Relaxed structures: Zr2Ti3N5

Biaxial strain was applied to Zr2Ti3N5 in the (0001) plane. Positive strain is tensile. Indices refer to the conventional cell of the ordered crystal (R-3m). On the cubic axes of the simpler crystal in which Ti and Zr aren't told apart, (0001) is of the type {111}. The atoms and the rest of the lattice relaxed, so that the only stress is the imposed one.

Zr2Ti3N5 (R-3m), -1% biaxial strain in the (0001) plane, relaxed in PBE (VASP):
{"group": "R-3m", "cell": {"a": 3.083, "c": 38.271}, "sites": [["N", "3b", 0, 0, 0.5], ["N", "6c", 0, 0, 0.1039], ["N", "6c", 0, 0, 0.302], ["Ti", "3a", 0, 0, 0], ["Ti", "6c", 0, 0, 0.1981], ["Zr", "6c", 0, 0, 0.4009]]}

Zr2Ti3N5 (R-3m), -0.5% biaxial strain in the (0001) plane, relaxed in PBE (VASP):
{"group": "R-3m", "cell": {"a": 3.098, "c": 38.115}, "sites": [["N", "3b", 0, 0, 0.5], ["N", "6c", 0, 0, 0.1038], ["N", "6c", 0, 0, 0.3019], ["Ti", "3a", 0, 0, 0], ["Ti", "6c", 0, 0, 0.1981], ["Zr", "6c", 0, 0, 0.4009]]}

Zr2Ti3N5 (R-3m), +0.5% biaxial strain in the (0001) plane, relaxed in PBE (VASP):
{"group": "R-3m", "cell": {"a": 3.13, "c": 37.816}, "sites": [["N", "3b", 0, 0, 0.5], ["N", "6c", 0, 0, 0.1035], ["N", "6c", 0, 0, 0.3017], ["Ti", "3a", 0, 0, 0], ["Ti", "6c", 0, 0, 0.1979], ["Zr", "6c", 0, 0, 0.4008]]}

Zr2Ti3N5 (R-3m), +1% biaxial strain in the (0001) plane, relaxed in PBE (VASP):
{"group": "R-3m", "cell": {"a": 3.145, "c": 37.672}, "sites": [["N", "3b", 0, 0, 0.5], ["N", "6c", 0, 0, 0.1034], ["N", "6c", 0, 0, 0.3016], ["Ti", "3a", 0, 0, 0], ["Ti", "6c", 0, 0, 0.1978], ["Zr", "6c", 0, 0, 0.4008]]}

Zr2Ti3N5 (R-3m), +1% biaxial strain in the (0001) plane, other dimensions held, relaxed in PBE (VASP):
{"group": "R-3m", "cell": {"a": 3.145, "c": 37.963}, "sites": [["N", "3b", 0, 0, 0.5], ["N", "6c", 0, 0, 0.1034], ["N", "6c", 0, 0, 0.3017], ["Ti", "3a", 0, 0, 0], ["Ti", "6c", 0, 0, 0.1979], ["Zr", "6c", 0, 0, 0.4008]]}
